Crystal record: MnCrAl2 (Fm-3m)

MnCrAl2 was derived from MnCoGa2 (Fm-3m) by replacing Co by Cr, then replacing Ga by Al.

How was it computed?
LDA: plane-wave DFT (VASP), gave the structure
MACE-MPA-0: machine-learned potential, relaxed for itself
r2SCAN+rVV10: meta-GGA DFT (VASP), at the LDA geometry

Computing times, on virtual CPUs of a shared server
Method | k-points | One run
LDA (VASP) | 10×10×10 | 57 s on 1 CPU
r2SCAN+rVV10 (VASP) | 10×10×10 | 2.9 min on 1 CPU
MACE-MPA-0 | n/a | under 1 s on 1 CPU
One run is the wall time to compute the 4-atom cell from scratch, at fixed geometry with those k-points, plus any analysis of its bands, orbitals and charges, which differs between methods.

The density of states is a broadened average over interpolated bands, and can be 20% or more from the value at the Fermi level itself. The formation energy's elemental references include antiferromagnetic fcc Mn. Bulk MnCrAl2 was computed with parallel spins. At its relaxed geometry under LDA, one antiparallel start ends about 90 meV per magnetic atom higher, and no other order was tried.

What does the calculation predict?
Formation energy (eV/atom): LDA gives −0.041, MACE-MPA-0 gives −0.127
Spin moment per atom (μB): LDA gives 1.05, r2SCAN+rVV10 gives 1.18
Volume per atom (Å³): LDA gives 12.48, MACE-MPA-0 gives 13.67
Bulk modulus (GPa): LDA gives 167, MACE-MPA-0 gives 96
Density of states at E_F (states/eV per atom): LDA gives 0.72, r2SCAN+rVV10 gives 0.38
Shear modulus (GPa): LDA gives 76, MACE-MPA-0 gives 40

It has no band gap in LDA, and the states at the Fermi level are mainly Mn d and Cr d.

What is known of its stability?
At 0 K, LDA finds no imaginary vibration at the zone centre, though MACE-MPA-0 finds it unstable, with imaginary vibration in a supercell of 32 atoms (down to 33i cm⁻¹).

Where are the atoms?
The crystal is cubic (Fm-3m). Its primitive cell in extended XYZ format, in Å:
4
Lattice="2.0665 2.9225 -2.0665 2.0665 2.9225 2.0665 4.1331 0 0" pbc="T T T"
Mn 4.133 2.923 0
Cr 0 0 0
Al 6.2 4.384 0
Al 2.067 1.461 0